Relaxed structures: Ni2AgCuAl6

Films of Ni2AgCuAl6 with (11-20) faces were cut to different thicknesses. Each has the bulk's composition, and bare surfaces. Indices refer to the conventional cell of the ordered crystal (P3m1). The in-plane lattice was held at the bulk's, and all atoms relaxed.

The (11-20) surface of Ni2AgCuAl6 (P3m1), 4.1 Å film, relaxed in r2SCAN:
20
Lattice="10.0005 0 0 0 7.1428 0 0 0 15.0587" pbc="T T F"
Ag 9.243 5.953 6.238
Al 0.105 3.476 6.404
Cu 0.74 1.109 6.508
Al 8.177 1.255 6.542
Al 4.986 3.604 6.484
Al 3.287 1.089 6.635
Ni 5.728 1.21 6.622
Al 1.841 5.937 6.594
Ni 4.247 5.993 6.633
Al 6.648 6.087 6.624
Ni 4.247 2.421 8.426
Al 6.648 2.516 8.435
Al 3.287 4.661 8.424
Ni 5.728 4.781 8.437
Al 1.841 2.366 8.465
Al 8.177 4.826 8.517
Al 4.986 0.033 8.575
Cu 0.74 4.681 8.551
Al 0.105 7.047 8.655
Ag 9.243 2.382 8.821

The (11-20) surface of Ni2AgCuAl6 (P3m1), 4.1 Å film, relaxed in PBEsol:
20
Lattice="9.9824 0 0 0 7.1318 0 0 0 15.0587" pbc="T T F"
Ag 9.232 5.951 6.256
Al 0.11 3.473 6.386
Cu 0.735 1.101 6.509
Al 8.159 1.259 6.532
Al 4.973 3.597 6.463
Al 3.273 1.093 6.617
Ni 5.71 1.205 6.635
Al 1.84 5.918 6.577
Ni 4.244 5.986 6.641
Al 6.644 6.077 6.607
Ni 4.244 2.42 8.417
Al 3.273 4.659 8.442
Ni 5.71 4.77 8.423
Al 1.84 2.352 8.482
Al 6.644 2.511 8.452
Cu 0.735 4.667 8.55
Al 8.159 4.825 8.526
Al 4.973 0.031 8.596
Al 0.11 7.039 8.673
Ag 9.232 2.385 8.803

The (11-20) surface of Ni2AgCuAl6 (P3m1), 6.2 Å film, relaxed in r2SCAN:
30
Lattice="10.0005 0 0 0 7.1428 0 0 0 17.1175" pbc="T T F"
Al 0.302 3.515 6.294
Al 8.107 1.226 6.448
Ag 9.244 5.948 6.36
Cu 0.736 1.151 6.504
Al 1.871 5.934 6.504
Al 3.278 1.098 6.603
Al 4.962 3.589 6.55
Al 6.611 6.078 6.61
Ni 5.684 1.223 6.653
Ni 4.249 5.955 6.668
Al 4.959 0.021 8.559
Al 1.846 2.374 8.559
Ni 4.211 2.418 8.559
Al 6.629 2.407 8.559
Ag 9.217 2.426 8.559
Cu 0.742 4.676 8.559
Ni 5.725 4.748 8.559
Al 3.271 4.757 8.559
Al 8.124 4.799 8.559
Al 0.199 7.082 8.559
Ni 4.249 5.955 10.45
Al 3.278 1.098 10.514
Ni 5.684 1.223 10.464
Al 6.611 6.078 10.508
Cu 0.736 1.151 10.613
Al 4.962 3.589 10.567
Al 1.871 5.934 10.613
Al 8.107 1.226 10.669
Al 0.302 3.515 10.824
Ag 9.244 5.948 10.758

The (11-20) surface of Ni2AgCuAl6 (P3m1), 6.2 Å film, relaxed in PBEsol:
30
Lattice="9.9824 0 0 0 7.1318 0 0 0 17.1175" pbc="T T F"
Al 0.273 3.511 6.288
Al 8.096 1.233 6.447
Ag 9.231 5.942 6.364
Cu 0.733 1.144 6.503
Al 4.955 3.583 6.537
Al 1.868 5.92 6.501
Al 3.271 1.101 6.601
Al 6.609 6.064 6.608
Ni 5.674 1.22 6.654
Ni 4.245 5.947 6.668
Al 4.953 0.02 8.559
Al 1.845 2.367 8.559
Ni 4.212 2.42 8.559
Al 6.627 2.398 8.559
Ag 9.213 2.425 8.559
Cu 0.736 4.667 8.559
Ni 5.71 4.734 8.559
Al 3.261 4.754 8.559
Al 8.114 4.794 8.559
Al 0.184 7.071 8.559
Ni 4.245 5.947 10.45
Al 3.271 1.101 10.517
Ni 5.674 1.22 10.463
Al 6.609 6.064 10.509
Cu 0.733 1.144 10.615
Al 4.955 3.583 10.58
Al 1.868 5.92 10.616
Al 8.096 1.233 10.67
Al 0.273 3.511 10.829
Ag 9.231 5.942 10.754

The (11-20) surface of Ni2AgCuAl6 (P3m1), 8.2 Å film, relaxed in r2SCAN:
40
Lattice="10.0005 0 0 0 7.1428 0 0 0 19.1762" pbc="T T F"
Al 0.197 3.524 6.312
Ag 9.235 5.971 6.292
Cu 0.742 1.171 6.44
Al 8.109 1.279 6.44
Al 1.884 5.877 6.452
Al 3.295 1.065 6.587
Al 4.962 3.586 6.586
Al 6.599 6.111 6.579
Ni 5.682 1.222 6.679
Ni 4.256 5.957 6.685
Al 8.103 4.764 8.412
Al 0.299 7.096 8.449
Al 1.862 2.388 8.472
Al 4.967 0.014 8.619
Ni 4.223 2.391 8.598
Al 6.629 2.387 8.576
Ag 9.215 2.384 8.643
Cu 0.762 4.689 8.585
Al 3.273 4.778 8.568
Ni 5.711 4.773 8.591
Ag 9.215 5.956 10.533
Cu 0.762 1.117 10.591
Al 3.273 1.206 10.608
Ni 5.711 1.201 10.585
Al 4.967 3.586 10.557
Ni 4.223 5.963 10.578
Al 6.629 5.958 10.6
Al 0.299 3.525 10.727
Al 1.862 5.96 10.704
Al 8.103 1.193 10.764
Ni 4.256 2.386 12.491
Ni 5.682 4.793 12.497
Al 4.962 0.015 12.591
Al 6.599 2.54 12.597
Al 3.295 4.637 12.589
Al 1.884 2.305 12.725
Cu 0.742 4.743 12.737
Al 8.109 4.85 12.736
Ag 9.235 2.4 12.885
Al 0.197 7.095 12.865

The (11-20) surface of Ni2AgCuAl6 (P3m1), 8.2 Å film, relaxed in PBEsol:
40
Lattice="9.9824 0 0 0 7.1318 0 0 0 19.1762" pbc="T T F"
Al 0.172 3.516 6.305
Ag 9.224 5.968 6.306
Cu 0.739 1.163 6.432
Al 8.097 1.284 6.444
Al 1.883 5.854 6.44
Al 3.285 1.063 6.584
Al 4.951 3.581 6.577
Al 6.597 6.101 6.581
Ni 5.671 1.221 6.686
Ni 4.251 5.946 6.69
Al 8.091 4.756 8.42
Al 1.86 2.387 8.464
Al 0.303 7.089 8.452
Al 4.957 0.015 8.622
Ni 4.22 2.39 8.595
Al 6.625 2.382 8.584
Ag 9.209 2.381 8.646
Cu 0.751 4.68 8.578
Al 3.258 4.777 8.577
Ni 5.695 4.764 8.589
Ag 9.209 5.947 10.53
Cu 0.751 1.114 10.598
Al 3.258 1.211 10.599
Ni 5.695 1.199 10.587
Al 4.957 3.581 10.554
Al 6.625 5.948 10.592
Ni 4.22 5.955 10.581
Al 0.303 3.523 10.725
Al 1.86 5.953 10.712
Al 8.091 1.191 10.756
Ni 4.251 2.38 12.486
Ni 5.671 4.787 12.49
Al 4.951 0.015 12.6
Al 6.597 2.535 12.596
Al 3.285 4.629 12.592
Al 1.883 2.288 12.737
Cu 0.739 4.728 12.744
Al 8.097 4.85 12.732
Ag 9.224 2.402 12.87
Al 0.172 7.082 12.871
